Relaxed structures: C7H8O2Te

Hydrostatic pressure was applied to C7H8O2Te. The atoms and the lattice relaxed at each pressure.

C7H8O2Te (P-1), relaxed in r2SCAN+D3(BJ):
{"group": "P-1", "cell": {"a": 7.758, "b": 7.978, "c": 8.01, "alpha": 116.15, "beta": 90.07, "gamma": 117.58}, "sites": [["C", "2i", 0.1984, 0.4646, 0.2857], ["C", "2i", 0.2289, 0.5181, 0.4921], ["C", "2i", 0.2468, 0.3722, 0.5402], ["C", "2i", 0.259, 0.1882, 0.4309], ["C", "2i", 0.2682, 0.159, 0.714], ["C", "2i", 0.2704, 0.0761, 0.5256], ["C", "2i", 0.2952, 0.9487, 0.1435], ["H", "2i", 0.0763, 0.2971, 0.1928], ["H", "2i", 0.1649, 0.5768, 0.272], ["H", "2i", 0.1721, 0.7987, 0.1311], ["H", "2i", 0.2717, 0.086, 0.7988], ["H", "2i", 0.2777, 0.9297, 0.4523], ["H", "2i", 0.2984, 0.9295, 0.0007], ["H", "2i", 0.3344, 0.4778, 0.2393], ["H", "2i", 0.439, 0.9882, 0.2155], ["O", "2i", 0.2372, 0.6845, 0.6192], ["O", "2i", 0.2607, 0.1246, 0.2454], ["Te", "2i", 0.2558, 0.4378, 0.8209]]}

C7H8O2Te (P-1), relaxed in r2SCAN+D3(BJ)-ATM:
{"group": "P-1", "cell": {"a": 7.793, "b": 8.004, "c": 8.036, "alpha": 63.81, "beta": 89.99, "gamma": 62.5}, "sites": [["C", "2i", 0.1994, 0.535, 0.2865], ["C", "2i", 0.2294, 0.482, 0.4922], ["C", "2i", 0.247, 0.6277, 0.54], ["C", "2i", 0.2592, 0.8112, 0.431], ["C", "2i", 0.268, 0.8405, 0.7132], ["C", "2i", 0.2704, 0.923, 0.5253], ["C", "2i", 0.2954, 0.0502, 0.1443], ["H", "2i", 0.0778, 0.7016, 0.1939], ["H", "2i", 0.1665, 0.4227, 0.2731], ["H", "2i", 0.173, 0.1995, 0.1323], ["H", "2i", 0.2714, 0.9134, 0.7976], ["H", "2i", 0.2777, 0.069, 0.4522], ["H", "2i", 0.2984, 0.0696, 0.0019], ["H", "2i", 0.3345, 0.5226, 0.2399], ["H", "2i", 0.4384, 0.0113, 0.2157], ["O", "2i", 0.2373, 0.3163, 0.619], ["O", "2i", 0.2612, 0.8747, 0.2461], ["Te", "2i", 0.2554, 0.5626, 0.8198]]}

C7H8O2Te (P-1), at 1 GPa, relaxed in r2SCAN+D3(BJ):
{"group": "P-1", "cell": {"a": 7.595, "b": 7.831, "c": 7.847, "alpha": 115.93, "beta": 90.23, "gamma": 118.73}, "sites": [["C", "2i", 0.1879, 0.4529, 0.2729], ["C", "2i", 0.226, 0.5125, 0.4845], ["C", "2i", 0.2475, 0.367, 0.535], ["C", "2i", 0.2593, 0.18, 0.4242], ["C", "2i", 0.2693, 0.1515, 0.7137], ["C", "2i", 0.2714, 0.0667, 0.5217], ["C", "2i", 0.2952, 0.9365, 0.1332], ["H", "2i", 0.0692, 0.2754, 0.1778], ["H", "2i", 0.1409, 0.5567, 0.2556], ["H", "2i", 0.1659, 0.7808, 0.1185], ["H", "2i", 0.2721, 0.0773, 0.8008], ["H", "2i", 0.2784, 0.9178, 0.4482], ["H", "2i", 0.3004, 0.9171, 0.9878], ["H", "2i", 0.3314, 0.4816, 0.2288], ["H", "2i", 0.4425, 0.9794, 0.2102], ["O", "2i", 0.2375, 0.6838, 0.6138], ["O", "2i", 0.2608, 0.1153, 0.2352], ["Te", "2i", 0.2596, 0.4361, 0.8214]]}

C7H8O2Te (P-1), at 1 GPa, relaxed in rVV10:
{"group": "P-1", "cell": {"a": 7.624, "b": 7.844, "c": 7.874, "alpha": 115.72, "beta": 90.14, "gamma": 119.02}, "sites": [["C", "2i", 0.1847, 0.4544, 0.2738], ["C", "2i", 0.2254, 0.5132, 0.4854], ["C", "2i", 0.2466, 0.3664, 0.5344], ["C", "2i", 0.2566, 0.1781, 0.4228], ["C", "2i", 0.2705, 0.0643, 0.5197], ["C", "2i", 0.2719, 0.149, 0.7126], ["C", "2i", 0.2918, 0.9342, 0.1286], ["H", "2i", 0.0665, 0.2755, 0.1783], ["H", "2i", 0.135, 0.5574, 0.2574], ["H", "2i", 0.1643, 0.777, 0.1163], ["H", "2i", 0.2763, 0.0744, 0.7995], ["H", "2i", 0.2769, 0.9146, 0.4449], ["H", "2i", 0.2933, 0.9139, 0.9822], ["H", "2i", 0.3289, 0.4864, 0.2283], ["H", "2i", 0.4423, 0.9812, 0.2043], ["O", "2i", 0.2396, 0.687, 0.6167], ["O", "2i", 0.2548, 0.1125, 0.2317], ["Te", "2i", 0.2641, 0.438, 0.8244]]}

C7H8O2Te (P-1), at 1 GPa, relaxed in r2SCAN+D3(BJ)-ATM:
{"group": "P-1", "cell": {"a": 7.621, "b": 7.847, "c": 7.866, "alpha": 115.94, "beta": 90.24, "gamma": 118.65}, "sites": [["C", "2i", 0.1886, 0.4532, 0.2737], ["C", "2i", 0.2262, 0.5125, 0.4848], ["C", "2i", 0.2474, 0.367, 0.5351], ["C", "2i", 0.2593, 0.1803, 0.4246], ["C", "2i", 0.2696, 0.152, 0.7134], ["C", "2i", 0.2714, 0.0674, 0.5218], ["C", "2i", 0.295, 0.9373, 0.1341], ["H", "2i", 0.0696, 0.2766, 0.1789], ["H", "2i", 0.1428, 0.5577, 0.2567], ["H", "2i", 0.1665, 0.7821, 0.1197], ["H", "2i", 0.2726, 0.0781, 0.8003], ["H", "2i", 0.2784, 0.9187, 0.4483], ["H", "2i", 0.2999, 0.9178, 0.989], ["H", "2i", 0.3311, 0.4805, 0.2293], ["H", "2i", 0.442, 0.9801, 0.2107], ["O", "2i", 0.2375, 0.6832, 0.6139], ["O", "2i", 0.2606, 0.1157, 0.2359], ["Te", "2i", 0.2593, 0.4358, 0.8208]]}

C7H8O2Te (P-1), at 2 GPa, relaxed in rVV10:
{"group": "P-1", "cell": {"a": 7.482, "b": 7.726, "c": 7.766, "alpha": 64.03, "beta": 89.8, "gamma": 61.46}, "sites": [["C", "2i", 0.0806, 0.1768, 0.5794], ["C", "2i", 0.1197, 0.6343, 0.5325], ["C", "2i", 0.1225, 0.1465, 0.286], ["C", "2i", 0.2087, 0.0624, 0.4804], ["C", "2i", 0.2675, 0.5465, 0.2674], ["C", "2i", 0.288, 0.487, 0.4816], ["C", "2i", 0.3628, 0.9325, 0.8752], ["H", "2i", 0.1484, 0.5192, 0.2219], ["H", "2i", 0.2009, 0.0711, 0.1974], ["H", "2i", 0.2114, 0.7264, 0.1715], ["H", "2i", 0.3668, 0.9128, 0.5547], ["H", "2i", 0.3859, 0.9097, 0.0244], ["H", "2i", 0.391, 0.7746, 0.8858], ["H", "2i", 0.4196, 0.4397, 0.2495], ["H", "2i", 0.4677, 0.9816, 0.798], ["O", "2i", 0.1453, 0.1115, 0.7726], ["O", "2i", 0.4494, 0.3121, 0.6135], ["Te", "2i", 0.1768, 0.5633, 0.8249]]}

C7H8O2Te (P-1), at 4 GPa, relaxed in rVV10:
{"group": "P-1", "cell": {"a": 7.318, "b": 7.501, "c": 7.634, "alpha": 63.75, "beta": 89.8, "gamma": 62.23}, "sites": [["C", "2i", 0.0863, 0.1721, 0.5823], ["C", "2i", 0.1163, 0.6369, 0.5302], ["C", "2i", 0.1255, 0.1423, 0.2837], ["C", "2i", 0.215, 0.0572, 0.4805], ["C", "2i", 0.2648, 0.5541, 0.2591], ["C", "2i", 0.2864, 0.4901, 0.4772], ["C", "2i", 0.3729, 0.9241, 0.8797], ["H", "2i", 0.1447, 0.5228, 0.2143], ["H", "2i", 0.2025, 0.0662, 0.1926], ["H", "2i", 0.2053, 0.7395, 0.1624], ["H", "2i", 0.3753, 0.9061, 0.5542], ["H", "2i", 0.3989, 0.7629, 0.8905], ["H", "2i", 0.3992, 0.8997, 0.0315], ["H", "2i", 0.4186, 0.4492, 0.2384], ["H", "2i", 0.4784, 0.9758, 0.7981], ["O", "2i", 0.1528, 0.1058, 0.7784], ["O", "2i", 0.4501, 0.312, 0.6105], ["Te", "2i", 0.1762, 0.5636, 0.8264]]}
